Relaxed structures: TaNbRu6

One point defect at a time was put into TaNbRu6: Nb vacancy; Ta vacancy. The perfect cell has 32 atoms. Its lattice was held, and the atoms relaxed.

TaNbRu6 (I4/mmm), relaxed in PBEsol:
{"group": "I4/mmm", "cell": {"a": 5.452, "c": 15.392}, "sites": [["Nb", "4e", 0, 0, 0.3754], ["Ru", "8f", 0.25, 0.25, 0.25], ["Ru", "8g", 0, 0.5, 0.125], ["Ru", "8h", 0.2498, 0.2498, 0], ["Ta", "4e", 0, 0, 0.1253]]}

A neutral Nb vacancy in TaNbRu6 (I4/mmm), 32-atom cell, relaxed in r2SCAN:
{"group": "Amm2", "cell": {"a": 7.748, "b": 7.748, "c": 15.47}, "sites": [["Nb", "2a", 0, 0, 0.3752], ["Nb", "2a", 0, 0, 0.6279], ["Nb", "2b", 0.5, 0, 0.1352], ["Ru", "4c", 0.245, 0, 0.2513], ["Ru", "4c", 0.2454, 0, 0.4985], ["Ru", "4c", 0.2614, 0, 0.9989], ["Ru", "4c", 0.2617, 0, 0.7511], ["Ru", "4d", 0, 0.2468, 0.2499], ["Ru", "4d", 0, 0.2471, 0.4999], ["Ru", "4e", 0.5, 0.237, 0.7543], ["Ru", "4e", 0.5, 0.2373, 0.9955], ["Ru", "8f", 0.2483, 0.25, 0.6249], ["Ru", "8f", 0.2604, 0.2396, 0.8752], ["Ta", "2a", 0, 0, 0.122], ["Ta", "2a", 0, 0, 0.8749], ["Ta", "2b", 0.5, 0, 0.3748], ["Ta", "2b", 0.5, 0, 0.6152]]}

A neutral Nb vacancy in TaNbRu6 (I4/mmm), 32-atom cell, relaxed in PBEsol:
{"group": "Amm2", "cell": {"a": 7.71, "b": 7.709, "c": 15.392}, "sites": [["Nb", "2a", 0, 0, 0.3723], ["Nb", "2a", 0, 0, 0.6249], ["Nb", "2b", 0.5, 0, 0.8661], ["Ru", "4c", 0.2457, 0, 0.5013], ["Ru", "4c", 0.2457, 0, 0.7489], ["Ru", "4c", 0.2607, 0, 0.0014], ["Ru", "4c", 0.2607, 0, 0.2486], ["Ru", "4d", 0, 0.2471, 0.5001], ["Ru", "4d", 0, 0.2471, 0.7501], ["Ru", "4e", 0.5, 0.2382, 0.0043], ["Ru", "4e", 0.5, 0.2384, 0.2459], ["Ru", "8f", 0.2486, 0.25, 0.3751], ["Ru", "8f", 0.2598, 0.2404, 0.1248], ["Ta", "2a", 0, 0, 0.125], ["Ta", "2a", 0, 0, 0.8778], ["Ta", "2b", 0.5, 0, 0.3836], ["Ta", "2b", 0.5, 0, 0.6251]]}

A neutral Ta vacancy in TaNbRu6 (I4/mmm), 32-atom cell, relaxed in r2SCAN:
{"group": "Amm2", "cell": {"a": 7.748, "b": 7.748, "c": 15.47}, "sites": [["Nb", "2a", 0, 0, 0.3752], ["Nb", "2a", 0, 0, 0.6149], ["Nb", "2b", 0.5, 0, 0.122], ["Nb", "2b", 0.5, 0, 0.8751], ["Ru", "4c", 0.2381, 0, 0.9987], ["Ru", "4c", 0.2385, 0, 0.7512], ["Ru", "4c", 0.2546, 0, 0.2514], ["Ru", "4c", 0.255, 0, 0.4988], ["Ru", "4d", 0, 0.2367, 0.9954], ["Ru", "4d", 0, 0.2369, 0.7548], ["Ru", "4e", 0.5, 0.2466, 0.5002], ["Ru", "4e", 0.5, 0.2469, 0.25], ["Ru", "8f", 0.2403, 0.2403, 0.8748], ["Ru", "8f", 0.2514, 0.25, 0.1251], ["Ta", "2a", 0, 0, 0.1347], ["Ta", "2b", 0.5, 0, 0.3748], ["Ta", "2b", 0.5, 0, 0.628]]}

A neutral Ta vacancy in TaNbRu6 (I4/mmm), 32-atom cell, relaxed in PBEsol:
{"group": "Amm2", "cell": {"a": 7.71, "b": 7.709, "c": 15.392}, "sites": [["Nb", "2a", 0, 0, 0.3837], ["Nb", "2a", 0, 0, 0.6248], ["Nb", "2b", 0.5, 0, 0.125], ["Nb", "2b", 0.5, 0, 0.8777], ["Ru", "4c", 0.2395, 0, 0.0016], ["Ru", "4c", 0.2395, 0, 0.2484], ["Ru", "4c", 0.2539, 0, 0.501], ["Ru", "4c", 0.254, 0, 0.7488], ["Ru", "4d", 0, 0.2383, 0.2455], ["Ru", "4d", 0, 0.2384, 0.0043], ["Ru", "4e", 0.5, 0.2473, 0.75], ["Ru", "4e", 0.5, 0.2474, 0.4998], ["Ru", "8f", 0.2406, 0.2407, 0.1252], ["Ru", "8f", 0.2512, 0.25, 0.875], ["Ta", "2a", 0, 0, 0.8666], ["Ta", "2b", 0.5, 0, 0.3723], ["Ta", "2b", 0.5, 0, 0.6251]]}
